Trigonal PbMo6C3Ge4 from first principles

PbMo6C3Ge4 was derived from SnSi6C3Ge4 (R3m; itself made from SiGe by substitution) by replacing Sn by Pb, then replacing Si by Mo.

Structure relaxed by r2SCAN in the program VASP. Relaxed separately: PBEsol (VASP) and the machine-learned potential PET-MAD-S 1.6.

Computing times, on virtual CPUs of a shared Intel Xeon server
Method | k-points | One run
r2SCAN (VASP) | 8×8×8 | 5.2 min on 16 CPUs
PBEsol (VASP) | 8×8×8 | 2.5 min on 16 CPUs
PET-MAD-S 1.6 | n/a | under 1 s on 1 CPU
One run is the wall time to compute the 14-atom cell from scratch, at fixed geometry with those k-points, plus any analysis of its bands, orbitals and charges, which differs between methods.

An atom moved by 1.7 Å as the cell relaxed, so its bonds may not be those that it was built with. The cell's proportions changed by 58% as it relaxed. A machine-learned potential finds that this structure, once disturbed, distorts and gains at least 326 meV per atom. The formation energy's elemental references include diamond-cubic C. The density of states is a broadened average over interpolated bands, and can be 20% or more from the value at the Fermi level itself.

The crystal is trigonal (R3m). Its primitive cell in fractional coordinates:
a, b, c = 3.018, 3.018, 27.64 Å; α, β, γ = 90°, 93.13°, 120°
C 0.7556 0.8778 0.6334
C 0.5211 0.7605 0.2816
C 0.1227 0.0613 0.184
Mo 0.0418 0.0209 0.0627
Mo 0.599 0.2995 0.8985
Mo 0.7129 0.8565 0.5694
Mo 0.2688 0.1344 0.4032
Mo 0.8212 0.4106 0.2318
Mo 0.4301 0.7151 0.1452
Ge 0.6604 0.3302 0.9907
Ge 0.215 0.6075 0.8225
Ge 0.3295 0.1647 0.4942
Ge 0.8865 0.4432 0.3297
Pb 0.1354 0.5677 0.703

Property | r2SCAN | PBEsol | PET-MAD-S 1.6
Formation energy (eV/atom) | 0.637 | 0.566 | 0.622
Volume per atom (Å³) | 15.54 | 15.16 | 15.45
Density of states within 0.4 eV of E_F (states/eV per atom) | 0.69 | 0.73 | n/a

It has no band gap in r2SCAN, and the states at the Fermi level are mainly Mo d.

At 0 K, PET-MAD-S 1.6 finds it unstable, with imaginary vibration at the zone centre (down to 47i cm⁻¹). In r2SCAN it is unstable against its elements.